Crystal record: HgMg2SSe2 (P3m1)

HgMg2SSe2 was derived from HgZn2SSe2 (P3m1; itself made from ZnSe by substitution) by replacing Zn by Mg.

Our DFT code relaxed the cell in r2SCAN, with our DFT code's soft PAW datasets, plane waves to 500 eV, Gaussian smearing of 0.02 eV. A copy was also relaxed with the hybrid HSE06 (VASP) and PBEsol (our DFT code).

Computing times, on virtual CPUs of a shared Intel Xeon server
Method | k-points | One run
r2SCAN (our DFT code) | 8×8×3 | 1.8 min on 1 CPU
PBEsol (our DFT code) | 8×8×3 | 66 s on 1 CPU
MS-B86bl (VASP) | 8×8×3 | not given
r2SCAN+D3(BJ)+SOC (our DFT code) | 8×8×3 | 2.9 min on 1 CPU
HSE06 (VASP) | 4×4×2 | not given
Hartree-Fock (VASP) | 4×4×2 | not given
RPA@r2SCAN (VASP) | n/a | not given
One run is the wall time to compute the 6-atom cell from scratch, at fixed geometry with those k-points, plus any analysis of its bands, orbitals and charges, which differs between methods. Semilocal runs correct the energies, forces and stresses of HSE06 (VASP) and Hartree-Fock (VASP) for a coarse k-mesh, and a single run's time leaves them out. The RPA's time for a cell covers about twenty starts of its program, on the primitive cell and several k-meshes, which count as one run.

Spin-orbit coupling is left out of the properties listed below, though the crystal holds Hg. The formation energy's elemental references include the S8 molecule. The HSE06 k-mesh is coarse, which can put its gap about 0.05 eV off.

Property | r2SCAN | HSE06 | PBEsol
Band gap (eV) | 1.04 | 1.51 | 0.57
Formation energy (eV/atom) | −1.102 | −1.065 | −0.923
Volume per atom (Å³) | 26.10 | 26.09 | 25.80
Bulk modulus (GPa) | n/a | n/a | 51
Harmonic-mean electron mass (m_e) | 0.137 | 0.148 | 0.089
Harmonic-mean hole mass (m_e) | 0.31 | 0.34 | 0.21

In r2SCAN the gap is direct; the valence edge is mainly Se p; the conduction edge is mainly Hg s and Mg s. Hartree-Fock typically makes a semiconductor's gap 5.9 eV too wide. Hartree-Fock in the program VASP disagrees on the band gap, giving 7.39 eV.

At 0 K, r2SCAN finds no imaginary vibration at the zone centre. The RPA's numerical error is about 5 meV per atom in a crystal with a clear gap and 15 in one without, or at times three times that, so it doesn't resolve smaller differences. In RPA@r2SCAN (VASP), at the r2SCAN geometry, this crystal's formation energy from the elements is −1.141 eV/atom.

The crystal is trigonal (P3m1). Its primitive cell in POSCAR format:
HgMg2SSe2
1.0
4.1994 0 0
-2.0997 3.6368 0
0 0 10.2544
S Mg Se Hg
1 2 2 1
Direct
0.6667 0.3333 0.9171
0 0 0.9846
0.6667 0.3333 0.6775
0.3333 0.6667 0.597
0 0 0.2359
0.3333 0.6667 0.3379

Hg has 4 Se at 2.64 to 2.66 Å.